Computed properties of Mg3CoO6 (R-3)

This crystal was modelled from Mg3IrO6 (R-3) by replacing Ir by Co.

Method
Structure relaxed by r2SCAN in the program VASP. Relaxed separately: PBEsol (VASP) and the machine-learned potential PET-OMat-S.

Computing times, on virtual CPUs of a shared Intel Xeon server
Method | k-points | One run
r2SCAN (VASP) | 6×6×6 | 10 min on 16 CPUs
PBEsol (VASP) | 6×6×6 | 4.7 min on 6 CPUs
PET-OMat-S | n/a | under 1 s on 1 CPU
One run is the wall time to compute the 20-atom cell from scratch, at fixed geometry with those k-points, plus any analysis of its bands, orbitals and charges, which differs between methods.

r2SCAN tends to overstate a metal's moments. r2SCAN often misses the gap of magnetic compounds like this one. The density of states is a broadened average over interpolated bands, and can be 20% or more from the value at the Fermi level itself. Bulk Mg3CoO6 was computed with parallel spins. At its relaxed geometry under PBEsol, one antiparallel start ends about 80 meV per magnetic atom higher, and no other order was tried.

Properties
Formation energy (eV/atom): r2SCAN gives −1.975, PBEsol gives −1.843
Spin moment per atom (μB): r2SCAN gives 0.30, PBEsol gives 0.30
Volume per atom (Å³): r2SCAN gives 10.03, PBEsol gives 10.06, PET-OMat-S gives 10.50
Bulk modulus (GPa): PET-OMat-S gives 116
Density of states within 0.4 eV of E_F (states/eV per atom): r2SCAN gives 0.48, PBEsol gives 0.61

It has no band gap in r2SCAN, and the states at the Fermi level are mainly O p and Co d. The hybrid HSE06 in the program VASP has no result, as it failed a test of convergence. PBEsol+DMFT in the program w2dynamics has no result, as its self-consistent loop didn't settle.

Stability
At 0 K, PET-OMat-S finds no imaginary vibration at the zone centre.

Structure
Trigonal, R-3 (No. 148, hexagonal axes), with a = 8.392 Å, c = 9.865 Å
O 18f (0.1864, 0.1588, 0.111), 18f (0.0231, 0.1950, 0.399)
Mg 18f (0.0434, 0.2667, 0.201)
Co 3a (0, 0, 0), 3b (0, 0, 1/2)